Mg2HgZnSeTe3 (Amm2)

This crystal was modelled from Hg3ZnSeTe3 (Pmm2; itself made from HgTe by substitution) by replacing 66.7% of the Hg by Be in an ordered pattern, then replacing Be by Mg, then rearranging the Mg and Hg atoms into a pattern of space group Amm2.

Structure relaxed by HSE06 in the program VASP. Relaxed separately: r2SCAN (VASP) and the machine-learned potential PET-OMat-S.

Computing times, on virtual CPUs of a shared Intel Xeon server
Method | k-points | One run
HSE06 (VASP) | 2×2×2 | not given
r2SCAN (VASP) | 4×4×3 | not given
GLLB-SC (GPAW) | 4×4×3 | 3.9 min on 2 CPUs
mBEEF (VASP) | 4×4×3 | not given
MN12-SX (VASP) | 2×2×2 | not given
PET-OMat-S | n/a | under 1 s on 1 CPU
One run is the wall time to compute the 16-atom cell from scratch, at fixed geometry with those k-points, plus any analysis of its bands, orbitals and charges, which differs between methods. Semilocal runs correct the energies, forces and stresses of HSE06 (VASP) for a coarse k-mesh, and a single run's time leaves them out.

Spin-orbit coupling is left out of the properties listed below, though the crystal holds Hg and Te. The HSE06 k-mesh is coarse, which can put its gap about 0.05 eV off.

Band gap (eV): HSE06 gives 1.50, r2SCAN gives 1.07
Formation energy (eV/atom): HSE06 gives −0.800, r2SCAN gives −0.784, PET-OMat-S gives −0.659
Volume per atom (Å³): HSE06 gives 31.04, r2SCAN gives 30.95, PET-OMat-S gives 31.91
Bulk modulus (GPa): PET-OMat-S gives 38

In HSE06 the gap is direct in this ordered cell; the valence edge is mainly Te p; the conduction edge is mainly Hg s and Te s. LDA in the program GPAW disagrees on the band gap, giving 0.58 eV. PBEsol in the program VASP disagrees on the band gap, giving 0.65 eV.

At 0 K, PET-OMat-S finds no imaginary vibration at the zone centre.

The crystal is orthorhombic (Amm2). Its primitive cell in fractional coordinates:
a, b, c = 7.703, 7.703, 8.897 Å; α, β, γ = 90°, 90°, 70.2°
Zn 0.4955 0.9925 0
Zn 0.9925 0.4955 0
Se 0.8764 0.8764 0.5
Se 0.3731 0.3731 0.5
Te 0.3747 0.8862 0.251
Te 0.8862 0.3747 0.251
Te 0.3747 0.8862 0.749
Te 0.8862 0.3747 0.749
Te 0.8652 0.8652 0
Te 0.3622 0.3622 0
Mg 0.992 0.992 0.2593
Mg 0.516 0.0167 0.5
Mg 0.0167 0.516 0.5
Mg 0.992 0.992 0.7407
Hg 0.4983 0.4983 0.2519
Hg 0.4983 0.4983 0.7481